Relaxed structures: CuGaI4

In CuGaI4, a fraction x of the Ga atoms was replaced by Al. Every composition used one cell of 12 atoms with 2 of these sites, and the atoms and the lattice relaxed.

CuGaI4 (C2), relaxed in HSE06 (our DFT code):
{"group": "C2", "cell": {"a": 9.247, "b": 11.327, "c": 6.539, "beta": 135.0}, "sites": [["Cu", "2a", 0, 0, 0], ["Ga", "2b", 0, 0.75, 0.5], ["I", "4c", 0.2227, 0.8772, 0.484], ["I", "4c", 0.2387, 0.6228, 0.9614]]}

CuGaI4 (C2), relaxed in PBEsol (our DFT code):
{"group": "C2", "cell": {"a": 8.666, "b": 11.329, "c": 6.129, "beta": 134.99}, "sites": [["Cu", "2a", 0, 0, 0], ["Ga", "2b", 0, 0.25, 0.5], ["I", "4c", 0.2444, 0.3789, 0.9901], ["I", "4c", 0.2457, 0.1211, 0.5012]]}

CuGaI4 (C2), relaxed in r2SCAN (our DFT code):
{"group": "C2", "cell": {"a": 8.915, "b": 11.427, "c": 6.305, "beta": 134.99}, "sites": [["Cu", "2a", 0, 0, 0], ["Ga", "2b", 0, 0.25, 0.5], ["I", "4c", 0.2357, 0.1226, 0.4928], ["I", "4c", 0.2428, 0.3774, 0.9785]]}

CuGaI4 (C2), relaxed in BEEF-vdW (VASP):
{"group": "C2", "cell": {"a": 9.221, "b": 11.639, "c": 6.52, "beta": 135.0}, "sites": [["Cu", "2a", 0, 0, 0], ["Ga", "2b", 0, 0.75, 0.5], ["I", "4c", 0.2296, 0.8768, 0.9715], ["I", "4c", 0.2419, 0.6232, 0.5123]]}

Cu2AlGaI8 (C2), relaxed in PBEsol (our DFT code):
{"group": "C2", "cell": {"a": 8.684, "b": 11.31, "c": 8.686, "beta": 90.01}, "sites": [["Al", "2a", 0, 0.0002, 0], ["Cu", "4c", 0.2476, 0.7501, 0.7493], ["Ga", "2b", 0, 0.4998, 0.5], ["I", "4c", 0.0011, 0.1271, 0.2439], ["I", "4c", 0.0014, 0.6289, 0.2552], ["I", "4c", 0.2439, 0.8728, 0.9998], ["I", "4c", 0.2449, 0.3712, 0.5004]]}

Cu2AlGaI8 (C2), relaxed in r2SCAN (our DFT code):
{"group": "C2", "cell": {"a": 8.92, "b": 11.418, "c": 8.927, "beta": 90.0}, "sites": [["Al", "2a", 0, 0.0003, 0], ["Cu", "4c", 0.2473, 0.7501, 0.7488], ["Ga", "2b", 0, 0.4996, 0.5], ["I", "4c", 0.0028, 0.6271, 0.7392], ["I", "4c", 0.0047, 0.126, 0.2377], ["I", "4c", 0.2378, 0.8742, 0.9958], ["I", "4c", 0.2394, 0.3726, 0.4965]]}

Cu2AlGaI8 (C2), relaxed in BEEF-vdW (VASP):
{"group": "C2", "cell": {"a": 9.214, "b": 11.621, "c": 9.208, "beta": 90.02}, "sites": [["Al", "2a", 0, 0.0007, 0], ["Cu", "4c", 0.2469, 0.7501, 0.7492], ["Ga", "2b", 0, 0.4989, 0.5], ["I", "4c", 0.0053, 0.6262, 0.7363], ["I", "4c", 0.0063, 0.1255, 0.2329], ["I", "4c", 0.233, 0.8758, 0.9943], ["I", "4c", 0.2363, 0.3727, 0.4942]]}
